Crystal record: PtSnMoS6 (P3m1)

The starting structure is that of SnS2 (P-3m1), with 1/3 of the Sn replaced by Mo and 1/3 of the Sn replaced by Pt in one ordered arrangement.

The geometry is from rev-vdW-DF2 (VASP, 450 eV cutoff) under symmetry constraints.

Computing times, on virtual CPUs of a shared server
Method | k-points | One run
rev-vdW-DF2 (VASP) | 11×11×2 | 2.2 min on 2 CPUs
r2SCAN+rVV10 (VASP) | 11×11×2 | 12 min on 2 CPUs
One run is the wall time to compute the 9-atom cell from scratch, at fixed geometry with those k-points, plus any analysis of its bands, orbitals and charges, which differs between methods.

A machine-learned potential finds that this structure, once disturbed, distorts and gains at least 48 meV per atom. The density of states is a broadened average over interpolated bands, and can be 20% or more from the value at the Fermi level itself. The formation energy's elemental references include the S8 molecule.

Property | rev-vdW-DF2
Formation energy (eV/atom) | −0.516
Volume per atom (Å³) | 19.80
Density of states at E_F (states/eV per atom) | 0.17

It has no band gap in rev-vdW-DF2, and the states at the Fermi level are mainly Mo d and S p.

The crystal is trigonal (P3m1). Its primitive cell in POSCAR format:
PtSnMoS6
1.0
3.509 0 0
-1.7545 3.0389 0
0 0 16.7079
S Mo Sn Pt
6 1 1 1
Direct
0.3333 0.6667 0.0843
0.6667 0.3333 0.2388
0.3333 0.6667 0.4088
0.6667 0.3333 0.5751
0.3333 0.6667 0.76
0.6667 0.3333 0.9329
0 0 0.3238
0 0 0.6675
0 0 0.0088